Relaxed structures: YScInN3

One point defect at a time was put into YScInN3: Y vacancy; In-on-Y antisite; N interstitial. The perfect cell has 24 atoms. Its lattice was held, and the atoms relaxed.

YScInN3 (P2/m), relaxed in r2SCAN:
{"group": "P2/m", "cell": {"a": 5.784, "b": 3.34, "c": 8.021, "beta": 90.05}, "sites": [["In", "1a", 0, 0, 0], ["In", "1e", 0.5, 0.5, 0], ["N", "1c", 0, 0, 0.5], ["N", "1h", 0.5, 0.5, 0.5], ["N", "2m", 0.3436, 0, 0.1657], ["N", "2n", 0.176, 0.5, 0.83], ["Sc", "2m", 0.3353, 0, 0.6698], ["Y", "2n", 0.1679, 0.5, 0.3292]]}

YScInN3 (P2/m), relaxed in r2SCAN+D3(BJ):
{"group": "P2/m", "cell": {"a": 5.763, "b": 3.329, "c": 7.991, "beta": 90.06}, "sites": [["In", "1a", 0, 0, 0], ["In", "1e", 0.5, 0.5, 0], ["N", "1c", 0, 0, 0.5], ["N", "1h", 0.5, 0.5, 0.5], ["N", "2m", 0.3435, 0, 0.1656], ["N", "2n", 0.1761, 0.5, 0.83], ["Sc", "2m", 0.3352, 0, 0.6696], ["Y", "2n", 0.1679, 0.5, 0.329]]}

A neutral Y vacancy in YScInN3 (P2/m), 24-atom cell, spin-polarized, relaxed in r2SCAN:
23
Lattice="-5.7837 -3.3404 0.0027 5.7837 -3.3404 -0.0027 -0.0039 3.3404 8.0214" pbc="T T T"
In 0.032 -3.379 0.078
In -5.751 -3.302 0.081
In -2.912 -1.67 0.051
N -1.075 -5.011 1.341
N -3.745 -3.402 1.264
N 2.038 -3.279 1.261
N -1.013 -1.67 1.376
Y 0.962 -1.67 2.645
Sc -1.956 -3.312 2.67
Sc -1.956 -0.028 2.67
N 2.888 -1.67 3.993
N -0.034 -3.252 4.084
N -2.831 -1.67 4.059
N -0.034 -0.088 4.084
Sc 1.899 -3.382 5.27
Sc 1.899 0.042 5.27
Y -0.943 1.67 5.314
Y -0.964 -1.67 5.437
N 1.021 1.67 6.608
N 1.012 -1.67 6.7
N -1.99 0.012 6.714
N 3.794 -0.012 6.712
In -2.923 -1.67 7.923

A neutral Y vacancy in YScInN3 (P2/m), 24-atom cell, spin-polarized, relaxed in r2SCAN+D3(BJ):
23
Lattice="-5.7633 -3.3287 0.0027 5.7633 -3.3287 -0.0027 -0.004 3.3287 7.9905" pbc="T T T"
In 0.032 -3.367 0.079
In -5.731 -3.291 0.082
In -2.902 -1.664 0.052
N -1.069 -4.993 1.336
N -3.735 -3.385 1.262
N 2.028 -3.272 1.259
N -1.01 -1.664 1.369
Y 0.96 -1.664 2.633
Sc -1.945 -3.303 2.658
Sc -1.945 -0.026 2.658
N -2.825 -1.664 4.042
N 2.878 -1.664 3.978
N -0.034 -3.243 4.064
N -0.034 -0.085 4.064
Sc 1.894 -3.369 5.25
Sc 1.894 0.04 5.25
Y -0.939 1.664 5.295
Y -0.961 -1.664 5.414
N 1.016 1.664 6.588
N 1.01 -1.664 6.669
N -1.984 0.012 6.688
N 3.779 -0.012 6.685
In -2.911 -1.664 7.898

A neutral In-on-Y antisite in YScInN3 (P2/m), 24-atom cell, relaxed in r2SCAN:
24
Lattice="-5.7837 -3.3404 0.0027 5.7837 -3.3404 -0.0027 -0.0039 3.3404 8.0214" pbc="T T T"
In 0.01 -6.659 0.016
In 2.881 -5.011 0.007
In 0.01 -3.362 0.016
N 1.965 -3.373 1.326
N -3.819 -3.308 1.329
N -0.98 -5.011 1.369
N -1.023 -1.67 1.379
Sc -1.954 -3.335 2.63
Sc 3.829 -3.346 2.627
Y 0.968 -1.67 2.623
In -4.818 -1.67 2.748
N 0.006 -3.332 4.024
N -2.889 -1.67 4.008
N 2.895 -1.67 3.99
N 0.006 -0.008 4.024
Y -0.973 -1.67 5.362
Sc -3.856 0.003 5.362
Sc 1.928 -0.003 5.359
Y -0.969 1.67 5.375
N 1.019 -1.67 6.635
N 1.021 1.67 6.65
N -1.986 -0.003 6.696
N 3.798 0.003 6.694
In -2.896 -1.67 7.988

A neutral In-on-Y antisite in YScInN3 (P2/m), 24-atom cell, relaxed in PBEsol:
24
Lattice="-5.7564 -3.3253 0.002 5.7564 -3.3253 -0.002 -0.0029 3.3253 7.9598" pbc="T T T"
In 0.01 -6.629 0.014
In 2.868 -4.988 0.008
In 0.01 -3.347 0.014
N 1.957 -3.357 1.32
N -3.8 -3.294 1.322
N -0.977 -4.988 1.364
N -1.02 -1.663 1.381
Sc -1.942 -3.319 2.614
Sc 3.814 -3.331 2.612
Y 0.964 -1.663 2.598
In -4.796 -1.663 2.737
N 0.001 -3.31 3.998
N -2.868 -1.663 3.981
N 2.882 -1.663 3.958
N 0.001 -0.015 3.998
Y -0.968 -1.663 5.323
Sc -3.838 0.004 5.318
Sc 1.919 -0.004 5.316
Y -0.964 1.663 5.337
N 1.018 -1.663 6.571
N -1.978 -0.002 6.636
N 3.779 0.002 6.634
N 1.019 1.663 6.584
In -2.881 -1.663 7.923

A neutral In-on-Y antisite in YScInN3 (P2/m), 24-atom cell, relaxed in r2SCAN+D3(BJ):
24
Lattice="-5.7633 -3.3287 0.0027 5.7633 -3.3287 -0.0027 -0.004 3.3287 7.9905" pbc="T T T"
In 0.01 -6.637 0.014
In 2.871 -4.993 0.007
In 0.01 -3.349 0.014
N 1.957 -3.362 1.321
N -3.806 -3.296 1.324
N -0.977 -4.993 1.364
N -1.02 -1.664 1.372
Sc -1.945 -3.324 2.621
Sc 3.818 -3.334 2.619
Y 0.965 -1.664 2.612
In -4.801 -1.664 2.736
N 0.005 -3.321 4.007
N -2.88 -1.664 3.993
N 2.885 -1.664 3.976
N 0.005 -0.008 4.007
Y -0.97 -1.664 5.343
Sc -3.842 0.002 5.34
Sc 1.922 -0.002 5.338
Y -0.965 1.664 5.355
N 1.015 -1.664 6.61
N 1.018 1.664 6.625
N -1.979 -0.003 6.671
N 3.784 0.003 6.669
In -2.885 -1.664 7.961

A neutral N interstitial in YScInN3 (P2/m), 24-atom cell, relaxed in r2SCAN:
{"group": "C2/m", "cell": {"a": 11.567, "b": 6.681, "c": 9.885, "beta": 125.76}, "sites": [["In", "4g", 0, 0.2448, 0], ["In", "4i", 0.2497, 0.5, 0.9985], ["N", "2c", 0, 0, 0.5], ["N", "4f", 0.25, 0.25, 0.5], ["N", "4i", 0.0212, 0.5, 0.4524], ["N", "4i", 0.1667, 0, 0.1713], ["N", "4i", 0.1699, 0.5, 0.1628], ["N", "8j", 0.076, 0.2448, 0.8368], ["Sc", "4i", 0.0867, 0, 0.3314], ["Sc", "4i", 0.0901, 0.5, 0.3142], ["Y", "8j", 0.166, 0.2506, 0.6703]]}

A neutral N interstitial in YScInN3 (P2/m), 24-atom cell, relaxed in PBEsol:
{"group": "C2/m", "cell": {"a": 11.513, "b": 6.651, "c": 9.82, "beta": 125.85}, "sites": [["In", "4g", 0, 0.245, 0], ["In", "4i", 0.2494, 0.5, 0.9979], ["N", "2c", 0, 0, 0.5], ["N", "4f", 0.25, 0.25, 0.5], ["N", "4i", 0.0214, 0.5, 0.4526], ["N", "4i", 0.1674, 0, 0.1726], ["N", "4i", 0.1708, 0.5, 0.1633], ["N", "8j", 0.075, 0.2449, 0.8354], ["Sc", "4i", 0.0868, 0, 0.332], ["Sc", "4i", 0.0909, 0.5, 0.3147], ["Y", "8j", 0.166, 0.2506, 0.6706]]}

A neutral N interstitial in YScInN3 (P2/m), 24-atom cell, relaxed in r2SCAN+D3(BJ):
{"group": "C2/m", "cell": {"a": 11.527, "b": 6.657, "c": 9.848, "beta": 125.77}, "sites": [["In", "4g", 0, 0.2449, 0], ["In", "4i", 0.2497, 0.5, 0.9983], ["N", "2c", 0, 0, 0.5], ["N", "4f", 0.25, 0.25, 0.5], ["N", "4i", 0.0213, 0.5, 0.4524], ["N", "4i", 0.1666, 0, 0.1711], ["N", "4i", 0.1698, 0.5, 0.1624], ["N", "8j", 0.076, 0.2448, 0.8367], ["Sc", "4i", 0.0866, 0, 0.3316], ["Sc", "4i", 0.0903, 0.5, 0.3141], ["Y", "8j", 0.1659, 0.2508, 0.6704]]}
